Relaxed structures: TaVSn

In TaVSn, a fraction x of the Sn atoms was replaced by Al. Every composition used one cell of 12 atoms with 4 of these sites, and the atoms and the lattice relaxed.

TaVSn (Imma), relaxed in OFR2 (VASP):
{"group": "Imma", "cell": {"a": 5.066, "b": 5.637, "c": 7.222}, "sites": [["Sn", "4a", 0, 0, 0], ["Ta", "4e", 0, 0.25, 0.6158], ["V", "4c", 0.25, 0.25, 0.25]]}

TaVSn (Imma), relaxed in r2SCAN+D3(BJ) (our DFT code):
{"group": "Imma", "cell": {"a": 5.068, "b": 5.61, "c": 7.239}, "sites": [["Sn", "4a", 0, 0, 0], ["Ta", "4e", 0, 0.25, 0.6168], ["V", "4c", 0.25, 0.25, 0.25]]}

Ta4V4AlSn3 (P2/m), relaxed in PBEsol (our DFT code):
{"group": "P2/m", "cell": {"a": 5.45, "b": 4.992, "c": 7.307, "beta": 90.7}, "sites": [["Al", "1d", 0.5, 0, 0], ["Sn", "1a", 0, 0, 0], ["Sn", "1f", 0, 0.5, 0.5], ["Sn", "1h", 0.5, 0.5, 0.5], ["Ta", "2m", 0.2538, 0, 0.3671], ["Ta", "2n", 0.259, 0.5, 0.1171], ["V", "4o", 0.2592, 0.2451, 0.7529]]}

Ta4V4AlSn3 (P2/m), relaxed in r2SCAN+D3(BJ) (our DFT code):
{"group": "P2/m", "cell": {"a": 5.417, "b": 5.043, "c": 7.304, "beta": 90.73}, "sites": [["Al", "1d", 0.5, 0, 0], ["Sn", "1a", 0, 0, 0], ["Sn", "1f", 0, 0.5, 0.5], ["Sn", "1h", 0.5, 0.5, 0.5], ["Ta", "2m", 0.253, 0, 0.3699], ["Ta", "2n", 0.2585, 0.5, 0.1154], ["V", "4o", 0.259, 0.2461, 0.7532]]}

Ta2V2AlSn (C2/m), relaxed in r2SCAN (our DFT code):
{"group": "C2/m", "cell": {"a": 8.967, "b": 5.059, "c": 5.252, "beta": 124.61}, "sites": [["Al", "2c", 0, 0, 0.5], ["Sn", "2a", 0, 0, 0], ["Ta", "4i", 0.1238, 0.5, 0.8674], ["V", "4f", 0.25, 0.25, 0.5]]}

Ta2V2AlSn (C2/m), relaxed in PBEsol (our DFT code):
{"group": "C2/m", "cell": {"a": 8.934, "b": 4.995, "c": 5.252, "beta": 124.72}, "sites": [["Al", "2c", 0, 0, 0.5], ["Sn", "2a", 0, 0, 0], ["Ta", "4i", 0.125, 0.5, 0.8683], ["V", "4f", 0.25, 0.25, 0.5]]}

Ta2V2AlSn (C2/m), relaxed in OFR2 (VASP):
{"group": "C2/m", "cell": {"a": 8.935, "b": 5.027, "c": 5.237, "beta": 124.63}, "sites": [["Al", "2c", 0, 0, 0.5], ["Sn", "2a", 0, 0, 0], ["Ta", "4i", 0.1245, 0.5, 0.868], ["V", "4f", 0.25, 0.25, 0.5]]}

Ta2V2AlSn (C2/m), relaxed in r2SCAN+D3(BJ) (our DFT code):
{"group": "C2/m", "cell": {"a": 8.924, "b": 5.029, "c": 5.228, "beta": 124.6}, "sites": [["Al", "2c", 0, 0, 0.5], ["Sn", "2a", 0, 0, 0], ["Ta", "4i", 0.1241, 0.5, 0.8679], ["V", "4f", 0.25, 0.25, 0.5]]}

Ta2V2AlSn (C2/m), relaxed in HSE06 (our DFT code):
{"group": "C2/m", "cell": {"a": 8.933, "b": 5.078, "c": 5.223, "beta": 124.64}, "sites": [["Al", "2c", 0, 0, 0.5], ["Sn", "2a", 0, 0, 0], ["Ta", "4i", 0.1214, 0.5, 0.865], ["V", "4f", 0.25, 0.25, 0.5]]}

Ta4V4Al3Sn (P2/m), relaxed in PBEsol (our DFT code):
{"group": "P2/m", "cell": {"a": 5.168, "b": 4.958, "c": 7.305, "beta": 90.5}, "sites": [["Al", "1a", 0, 0, 0], ["Al", "1d", 0.5, 0, 0], ["Al", "1f", 0, 0.5, 0.5], ["Sn", "1h", 0.5, 0.5, 0.5], ["Ta", "2m", 0.2407, 0, 0.3674], ["Ta", "2n", 0.2472, 0.5, 0.12], ["V", "4o", 0.242, 0.2459, 0.7538]]}

Ta4V4Al3Sn (P2/m), relaxed in r2SCAN+D3(BJ) (our DFT code):
{"group": "P2/m", "cell": {"a": 5.144, "b": 4.99, "c": 7.305, "beta": 90.48}, "sites": [["Al", "1a", 0, 0, 0], ["Al", "1d", 0.5, 0, 0], ["Al", "1f", 0, 0.5, 0.5], ["Sn", "1h", 0.5, 0.5, 0.5], ["Ta", "2m", 0.2418, 0, 0.3686], ["Ta", "2n", 0.2477, 0.5, 0.1197], ["V", "4o", 0.2421, 0.246, 0.7539]]}

TaVAl (Imma), relaxed in r2SCAN+D3(BJ) (our DFT code):
{"group": "Imma", "cell": {"a": 4.938, "b": 5.057, "c": 7.276}, "sites": [["Al", "4a", 0, 0, 0], ["Ta", "4e", 0, 0.25, 0.6262], ["V", "4c", 0.25, 0.25, 0.25]]}

TaVAl (Imma), relaxed in HSE06 (our DFT code):
{"group": "Imma", "cell": {"a": 4.985, "b": 5.042, "c": 7.304}, "sites": [["Al", "4a", 0, 0, 0], ["Ta", "4e", 0, 0.25, 0.6264], ["V", "4c", 0.25, 0.25, 0.25]]}
